Relaxed structures: AuAgGa2

In AuAgGa2, every Ga atom was replaced by Sc, Hg or Pb. Each began in the structure of AuAgGa2, and the atoms and the lattice relaxed within its symmetry.

AuAgSc2 (Fm-3m), relaxed in PBE (VASP):
{"group": "Fm-3m", "cell": {"a": 6.835}, "sites": [["Ag", "4b", 0, 0, 0.5], ["Au", "4a", 0, 0, 0], ["Sc", "8c", 0.25, 0.25, 0.25]]}

AuAgHg2 (Fm-3m), held on the lattice of AuAgGa2, relaxed in PBE (VASP):
{"group": "Fm-3m", "cell": {"a": 6.619}, "sites": [["Ag", "4b", 0, 0, 0.5], ["Au", "4a", 0, 0, 0], ["Hg", "8c", 0.25, 0.25, 0.25]]}
